Relaxed structures: La4Y3AlO12

Biaxial strain was applied to La4Y3AlO12 in the (100) plane. Positive strain is tensile. Indices refer to the conventional cell of the ordered crystal (P-1). The atoms and the rest of the lattice relaxed, so that the only stress is the imposed one.

La4Y3AlO12 (P-1), -2.4% biaxial strain in the (100) plane, relaxed in r2SCAN (VASP):
{"group": "P-1", "cell": {"a": 5.784, "b": 5.863, "c": 8.185, "alpha": 89.87, "beta": 89.29, "gamma": 89.91}, "sites": [["Al", "1a", 0, 0, 0], ["La", "2i", 0.0371, 0.5079, 0.2364], ["La", "2i", 0.4538, 0.0092, 0.7634], ["O", "2i", 0.0355, 0.896, 0.7717], ["O", "2i", 0.1837, 0.3134, 0.5701], ["O", "2i", 0.1957, 0.2664, 0.9489], ["O", "2i", 0.2721, 0.806, 0.0501], ["O", "2i", 0.3157, 0.8142, 0.4357], ["O", "2i", 0.4525, 0.3805, 0.2488], ["Y", "1b", 0, 0, 0.5], ["Y", "1e", 0.5, 0.5, 0], ["Y", "1h", 0.5, 0.5, 0.5]]}

La4Y3AlO12 (P-1), -2.4% biaxial strain in the (100) plane, relaxed in PBEsol (GPAW):
{"group": "P-1", "cell": {"a": 5.752, "b": 5.83, "c": 8.133, "alpha": 89.83, "beta": 89.33, "gamma": 89.98}, "sites": [["Al", "1a", 0, 0, 0], ["La", "2i", 0.0391, 0.5103, 0.2368], ["La", "2i", 0.4523, 0.0106, 0.7635], ["O", "2i", 0.0362, 0.8936, 0.77], ["O", "2i", 0.1886, 0.3084, 0.573], ["O", "2i", 0.1963, 0.2681, 0.9485], ["O", "2i", 0.2742, 0.8049, 0.0505], ["O", "2i", 0.3106, 0.8088, 0.4319], ["O", "2i", 0.4518, 0.3784, 0.2491], ["Y", "1b", 0, 0, 0.5], ["Y", "1e", 0.5, 0.5, 0], ["Y", "1h", 0.5, 0.5, 0.5]]}

La4Y3AlO12 (P-1), -1.2% biaxial strain in the (100) plane, relaxed in r2SCAN (VASP):
{"group": "P-1", "cell": {"a": 5.798, "b": 5.855, "c": 8.286, "alpha": 90.71, "beta": 90.17, "gamma": 90.02}, "sites": [["Al", "1a", 0, 0, 0], ["La", "2i", 0.0118, 0.4498, 0.2366], ["La", "2i", 0.4875, 0.9596, 0.2349], ["O", "2i", 0.1058, 0.9615, 0.7716], ["O", "2i", 0.1873, 0.6884, 0.4318], ["O", "2i", 0.1919, 0.7268, 0.0503], ["O", "2i", 0.2689, 0.1928, 0.0497], ["O", "2i", 0.3105, 0.1888, 0.4247], ["O", "2i", 0.3808, 0.4517, 0.7514], ["Y", "1b", 0, 0, 0.5], ["Y", "1e", 0.5, 0.5, 0], ["Y", "1h", 0.5, 0.5, 0.5]]}

La4Y3AlO12 (P-1), -1.2% biaxial strain in the (100) plane, relaxed in PBEsol (GPAW):
{"group": "P-1", "cell": {"a": 5.766, "b": 5.823, "c": 8.233, "alpha": 90.67, "beta": 90.21, "gamma": 90.08}, "sites": [["Al", "1a", 0, 0, 0], ["La", "2i", 0.0131, 0.4486, 0.2364], ["La", "2i", 0.4849, 0.9578, 0.2355], ["O", "2i", 0.1081, 0.961, 0.7697], ["O", "2i", 0.1928, 0.6935, 0.4281], ["O", "2i", 0.193, 0.7249, 0.0506], ["O", "2i", 0.2705, 0.1938, 0.0501], ["O", "2i", 0.3056, 0.1935, 0.4222], ["O", "2i", 0.379, 0.451, 0.7511], ["Y", "1b", 0, 0, 0.5], ["Y", "1e", 0.5, 0.5, 0], ["Y", "1h", 0.5, 0.5, 0.5]]}

La4Y3AlO12 (P-1), +1.2% biaxial strain in the (100) plane, relaxed in r2SCAN (VASP):
{"group": "P-1", "cell": {"a": 5.671, "b": 5.998, "c": 8.487, "alpha": 90.71, "beta": 90.22, "gamma": 90.26}, "sites": [["Al", "1a", 0, 0, 0], ["La", "2i", 0.0159, 0.4426, 0.2367], ["La", "2i", 0.4792, 0.9537, 0.2322], ["O", "2i", 0.1087, 0.9569, 0.7713], ["O", "2i", 0.1875, 0.6933, 0.4268], ["O", "2i", 0.1889, 0.7257, 0.0509], ["O", "2i", 0.273, 0.1881, 0.0477], ["O", "2i", 0.3076, 0.1952, 0.4177], ["O", "2i", 0.3825, 0.4513, 0.752], ["Y", "1b", 0, 0, 0.5], ["Y", "1e", 0.5, 0.5, 0], ["Y", "1h", 0.5, 0.5, 0.5]]}

La4Y3AlO12 (P-1), +1.2% biaxial strain in the (100) plane, relaxed in PBEsol (GPAW):
{"group": "P-1", "cell": {"a": 5.639, "b": 5.964, "c": 8.433, "alpha": 90.67, "beta": 90.24, "gamma": 90.28}, "sites": [["Al", "1a", 0, 0, 0], ["La", "2i", 0.017, 0.4419, 0.2366], ["La", "2i", 0.4777, 0.9521, 0.2329], ["O", "2i", 0.11, 0.9567, 0.7693], ["O", "2i", 0.1897, 0.7238, 0.0512], ["O", "2i", 0.1914, 0.6967, 0.4244], ["O", "2i", 0.2749, 0.1894, 0.0483], ["O", "2i", 0.3043, 0.1982, 0.4165], ["O", "2i", 0.3815, 0.4506, 0.7518], ["Y", "1b", 0, 0, 0.5], ["Y", "1e", 0.5, 0.5, 0], ["Y", "1h", 0.5, 0.5, 0.5]]}

La4Y3AlO12 (P-1), +2.4% biaxial strain in the (100) plane, relaxed in r2SCAN (VASP):
{"group": "P-1", "cell": {"a": 5.608, "b": 6.069, "c": 8.588, "alpha": 90.71, "beta": 90.22, "gamma": 90.37}, "sites": [["Al", "1a", 0, 0, 0], ["La", "2i", 0.0178, 0.4391, 0.237], ["La", "2i", 0.476, 0.9509, 0.2308], ["O", "2i", 0.1095, 0.9553, 0.7712], ["O", "2i", 0.1866, 0.6946, 0.4253], ["O", "2i", 0.1877, 0.7252, 0.0511], ["O", "2i", 0.275, 0.1857, 0.047], ["O", "2i", 0.3073, 0.1972, 0.4153], ["O", "2i", 0.3835, 0.4516, 0.7525], ["Y", "1b", 0, 0, 0.5], ["Y", "1e", 0.5, 0.5, 0], ["Y", "1h", 0.5, 0.5, 0.5]]}

La4Y3AlO12 (P-1), +2.4% biaxial strain in the (100) plane, relaxed in PBEsol (GPAW):
{"group": "P-1", "cell": {"a": 5.575, "b": 6.035, "c": 8.533, "alpha": 90.67, "beta": 90.25, "gamma": 90.37}, "sites": [["Al", "1a", 0, 0, 0], ["La", "2i", 0.0189, 0.4385, 0.2369], ["La", "2i", 0.4744, 0.9493, 0.2316], ["O", "2i", 0.1107, 0.9551, 0.7692], ["O", "2i", 0.1883, 0.7234, 0.0515], ["O", "2i", 0.19, 0.6974, 0.4232], ["O", "2i", 0.2771, 0.1873, 0.0476], ["O", "2i", 0.3044, 0.1997, 0.4143], ["O", "2i", 0.3829, 0.4509, 0.7522], ["Y", "1b", 0, 0, 0.5], ["Y", "1e", 0.5, 0.5, 0], ["Y", "1h", 0.5, 0.5, 0.5]]}

La4Y3AlO12 (P-1), +2.4% biaxial strain in the (100) plane, other dimensions held, relaxed in r2SCAN (VASP):
{"group": "P-1", "cell": {"a": 5.734, "b": 6.069, "c": 8.588, "alpha": 90.71, "beta": 90.19, "gamma": 90.15}, "sites": [["Al", "1a", 0, 0, 0], ["La", "2i", 0.0158, 0.4424, 0.2368], ["La", "2i", 0.4773, 0.9542, 0.2319], ["O", "2i", 0.1126, 0.9539, 0.7714], ["O", "2i", 0.19, 0.6953, 0.4256], ["O", "2i", 0.1906, 0.7258, 0.0524], ["O", "2i", 0.2712, 0.1881, 0.0488], ["O", "2i", 0.3043, 0.1975, 0.4161], ["O", "2i", 0.3812, 0.4503, 0.7525], ["Y", "1b", 0, 0, 0.5], ["Y", "1e", 0.5, 0.5, 0], ["Y", "1h", 0.5, 0.5, 0.5]]}

La4Y3AlO12 (P-1), +2.4% biaxial strain in the (100) plane, other dimensions held, relaxed in PBEsol (GPAW):
{"group": "P-1", "cell": {"a": 5.702, "b": 6.035, "c": 8.533, "alpha": 90.67, "beta": 90.23, "gamma": 90.19}, "sites": [["Al", "1a", 0, 0, 0], ["La", "2i", 0.017, 0.4418, 0.2367], ["La", "2i", 0.4751, 0.9526, 0.2327], ["O", "2i", 0.1143, 0.9535, 0.7694], ["O", "2i", 0.1915, 0.7241, 0.0528], ["O", "2i", 0.1943, 0.699, 0.423], ["O", "2i", 0.2729, 0.1899, 0.0496], ["O", "2i", 0.3007, 0.2007, 0.4149], ["O", "2i", 0.3802, 0.4496, 0.7522], ["Y", "1b", 0, 0, 0.5], ["Y", "1e", 0.5, 0.5, 0], ["Y", "1h", 0.5, 0.5, 0.5]]}
